Relaxed structures: GaAl2As3

The outermost plane of As on both faces of a (100) film of GaAl2As3 was replaced by P or Sb. The film has 24 atoms in its cell. They relaxed, at the in-plane lattice that an earlier step gave it.

A (100) film of GaAl2As3, about 8 Å thick ({110} on the underlying cubic axes), relaxed in PBE (VASP):
24
Lattice="4.0662 0 0 0 17.2153 0 0 0 19.0993" pbc="T T F"
As 0 1.418 6.262
As 0 7.139 6.263
As 0 12.904 6.254
Al 2.033 2.578 7.016
Ga 2.033 8.322 7.002
Al 2.033 14.05 7.016
Ga 0 0.162 8.423
Al 0 5.892 8.416
Al 0 11.647 8.395
As 2.033 4.447 8.598
As 2.033 10.206 8.576
As 2.033 15.918 8.596
As 0 1.599 10.523
As 0 7.311 10.503
As 0 13.054 10.501
Al 2.033 3.039 10.705
Ga 2.033 8.77 10.676
Al 2.033 14.5 10.684
Al 0 5.442 12.083
Al 0 11.186 12.084
Ga 0 16.93 12.098
As 2.033 4.297 12.846
As 2.033 10.026 12.838
As 2.033 15.746 12.837

A (100) film of GaAl2As3, about 8 Å thick ({110} on the underlying cubic axes), with P for the outermost As, relaxed in PBE (VASP):
24
Lattice="4.0662 0 0 0 17.2153 0 0 0 19.6058" pbc="T T F"
P 0 1.46 6.68
P 0 7.175 6.671
P 0 12.95 6.674
Al 2.033 2.531 7.302
Ga 2.033 8.279 7.285
Al 2.033 14.009 7.3
Ga 0 0.162 8.681
Al 0 5.896 8.669
Al 0 11.653 8.655
As 2.033 4.446 8.825
As 2.033 10.206 8.808
As 2.033 15.916 8.83
As 0 1.598 10.798
As 0 7.309 10.776
As 0 13.053 10.78
Ga 2.033 8.77 10.925
Al 2.033 14.504 10.937
Al 2.033 3.045 10.951
Al 0 5.402 12.306
Al 0 11.138 12.303
Ga 0 16.887 12.321
P 2.033 4.343 12.931
P 2.033 10.067 12.926
P 2.033 15.782 12.935

A (100) film of GaAl2As3, about 8 Å thick ({110} on the underlying cubic axes), with Sb for the outermost As, relaxed in PBE (VASP):
24
Lattice="4.0662 0 0 0 17.2153 0 0 0 19.6058" pbc="T T F"
Sb 0 1.356 6.235
Sb 0 7.097 6.239
Sb 0 12.831 6.214
Al 2.033 2.673 7.22
Ga 2.033 8.413 7.2
Al 2.033 14.125 7.224
Al 0 11.619 8.631
Ga 0 0.144 8.651
Al 0 5.874 8.655
As 2.033 4.445 8.902
As 2.033 10.195 8.877
As 2.033 15.911 8.89
As 0 1.588 10.728
As 0 7.303 10.716
As 0 13.053 10.704
Al 2.033 3.012 10.975
Ga 2.033 8.751 10.955
Al 2.033 14.482 10.951
Al 0 5.518 12.382
Al 0 11.281 12.386
Ga 0 17.02 12.406
Sb 2.033 4.223 13.392
Sb 2.033 9.964 13.371
Sb 2.033 15.705 13.367
